Crystal record: W2HfSi2C5 (P3m1)

This crystal was built from W2TiSi2C5 (P3m1; itself made from SiC by substitution) by replacing Ti by Hf.

Method
r2SCAN: meta-GGA DFT (our DFT code), gave the structure
HSE06: hybrid DFT (our DFT code), relaxed for itself
PBEsol: plane-wave DFT (our DFT code), relaxed for itself
PET-MAD-S 1.6: machine-learned potential, relaxed for itself

Computing times, on virtual CPUs of a shared Intel Xeon server
Method | k-points | One run
r2SCAN (our DFT code) | 12×12×2 | 2.3 min on 1 CPU
PBEsol (our DFT code) | 12×12×2 | 48 s on 1 CPU
r2SCAN+SOC (our DFT code) | 12×12×2 | 2.7 min on 2 CPUs
SCAN+rVV10 (VASP) | 12×12×2 | not given
HSE06 (our DFT code) | 11×11×2 | 2.1 min on 6 CPUs
PET-MAD-S 1.6 | n/a | 1.1 s on 1 CPU
One run is the wall time to compute the 10-atom cell from scratch, at fixed geometry with those k-points, plus any analysis of its bands, orbitals and charges, which differs between methods.

The formation energy's elemental references include diamond-cubic C. HSE06 tends to make a metal's bands too wide and its moments too large, so a GGA is often nearer to measurement. The density of states is a broadened average over interpolated bands, and can be 20% or more from the value at the Fermi level itself.

Structure
The crystal is trigonal (P3m1). Its primitive cell in extended XYZ format, in Å:
10
Lattice="3.1961 0 0 -1.598 2.7679 0 0 0 14.0695" pbc="T T T"
C 0 1.845 13.375
C 0 0 5.005
C 1.598 0.923 1.797
C 0 1.845 7.941
C 1.598 0.923 10.422
Si 1.598 0.923 14.008
Si 1.598 0.923 8.483
Hf 0 0 2.767
W 0 1.845 5.807
W 0 1.845 11.295

Properties
Property | Method and value
Formation energy (eV/atom) | r2SCAN gives 0.180, HSE06 gives 0.301, PBEsol gives 0.265, PET-MAD-S 1.6 gives 0.168
Volume per atom (Å³) | r2SCAN gives 12.45, HSE06 gives 12.37, PBEsol gives 12.30, PET-MAD-S 1.6 gives 12.42
Bulk modulus (GPa) | PET-MAD-S 1.6 gives 205
Density of states at E_F (states/eV per atom) | r2SCAN gives 0.50, HSE06 gives 0.43, PBEsol gives 0.53
Highest phonon at Γ (cm⁻¹) | r2SCAN gives 837, PBEsol gives 827, PET-MAD-S 1.6 gives 835

It has no band gap in r2SCAN. It has none in HSE06 either.

Stability
At 0 K, r2SCAN finds a vibration that is very soft or unstable. In r2SCAN it is unstable against its elements.